Crystal record: CaRu2SnO6 (R32)

This crystal was built from SrAl2HfO6 (R32; itself made from LaAlO3 by substitution) by replacing Sr by Ca, then replacing Al by Ru, then replacing Hf by Sn.

How was it computed?
PBE: plane-wave DFT (VASP), gave the structure
MACE-MPA-0: machine-learned potential, relaxed for itself
revTPSS: meta-GGA DFT (VASP), at the PBE geometry

Computing times, on virtual CPUs of a shared server
Method | k-points | One run
PBE (VASP) | 7×7×7 | 3.5 min on 2 CPUs
revTPSS (VASP) | 7×7×7 | 4.6 min on 4 CPUs
MACE-MPA-0 | n/a | under 1 s on 1 CPU
One run is the wall time to compute the 10-atom cell from scratch, at fixed geometry with those k-points, plus any analysis of its bands, orbitals and charges, which differs between methods.

A machine-learned potential finds that this structure, once disturbed, distorts and gains at least 16 meV per atom. The density of states is a broadened average over interpolated bands, and can be 20% or more from the value at the Fermi level itself. PBE often misses the gap of magnetic compounds like this one. Bulk CaRu2SnO6 was computed with parallel spins. At its relaxed geometry under PBE, one antiparallel start ends about 35 meV per magnetic atom higher, and no other order was tried.

Where are the atoms?
The crystal is trigonal (R32). Its primitive cell in fractional coordinates:
a, b, c = 5.418, 5.418, 5.418 Å; α, β, γ = 62.3°, 62.3°, 62.3°
O 0.5953 0 0.4047
O 0 0.4047 0.5953
O 0.4047 0.5953 0
O 0.9046 0.5 0.0954
O 0.0954 0.9046 0.5
O 0.5 0.0954 0.9046
Ru 0.7518 0.7518 0.7518
Ru 0.2482 0.2482 0.2482
Ca 0.5 0.5 0.5
Sn 0 0 0

What does the calculation predict?
Property | PBE | MACE-MPA-0 | revTPSS
Formation energy (eV/atom) | −1.385 | −1.484 | n/a
Spin moment per atom (μB) | 0.24 | n/a | 0.25
Volume per atom (Å³) | 11.83 | 11.91 | n/a
Density of states at E_F (states/eV per atom) | 0.61 | n/a | 0.53

It has no band gap in PBE, and the states at the Fermi level are mainly Ru d and O p.

What is known of its stability?
At 0 K, MACE-MPA-0 finds it unstable, with imaginary vibration at the zone centre (down to 176i cm⁻¹).